Computed properties of VPd2Au (Cmcm)

This crystal was built from VPd2Au (P4/mmm) by relaxing it anew from a structure of space group Cmcm.

The geometry is from r2SCAN (our DFT code, 500 eV cutoff) under symmetry constraints. Values from the hybrid HSE06 (our DFT code) and PBEsol (our DFT code) follow a separate relaxation.

Computing times, on virtual CPUs of a shared Intel Xeon server
Method | k-points | One run
r2SCAN (our DFT code) | 8×8×9 | 2.2 min on 4 CPUs
r2SCAN (VASP) | 8×8×9 | not given
PBEsol (our DFT code) | 8×8×9 | 3.9 min on 1 CPU
MS-B86bl (VASP) | 8×8×9 | not given
HSE06 (our DFT code) | 7×7×7 | 88 s on 16 CPUs
HISS (our DFT code) | 7×7×7 | 65 s on 16 CPUs
One run is the wall time to compute the 8-atom cell from scratch, at fixed geometry with those k-points, plus any analysis of its bands, orbitals and charges, which differs between methods.

r2SCAN tends to overstate a metal's moments. HSE06 tends to make a metal's bands too wide and its moments too large, so a GGA is often nearer to measurement. The density of states is a broadened average over interpolated bands, and can be 20% or more from the value at the Fermi level itself. Bulk VPd2Au (Cmcm) was computed with parallel spins. At its relaxed geometry under PBEsol, the lower of two antiparallel starts ends about 55 meV per magnetic atom lower, so the moment, gap and stability given are not the ground state's. That test may not hold for r2SCAN, which finds much larger moments.

The crystal is orthorhombic (Cmcm). Its primitive cell in POSCAR format:
VPd2Au
1.0
2.8005 -4.7727 0
2.8005 4.7727 0
0 0 4.5707
V Pd Au
2 4 2
Direct
0.8393 0.1607 0.75
0.1607 0.8393 0.25
0.3315 0.1603 0.75
0.6685 0.8397 0.25
0.1603 0.3315 0.25
0.8397 0.6685 0.75
0.3342 0.6658 0.75
0.6658 0.3342 0.25

Property | Method and value
Formation energy (eV/atom) | r2SCAN gives −0.223, PBEsol gives −0.178
Spin moment per atom (μB) | r2SCAN gives 0.47, HSE06 gives 0.63, PBEsol gives 0.39
Volume per atom (Å³) | r2SCAN gives 15.27, PBEsol gives 14.78
Density of states at E_F (states/eV per atom) | r2SCAN gives 0.87, HSE06 gives 0.39, PBEsol gives 1.15

It has no band gap in r2SCAN, and the states at the Fermi level are mainly V d and Pd d. It has none in HSE06 or HISS either.

At 0 K, the machine-learned potential SevenNet-0 finds no imaginary vibration in a supercell of 64 atoms.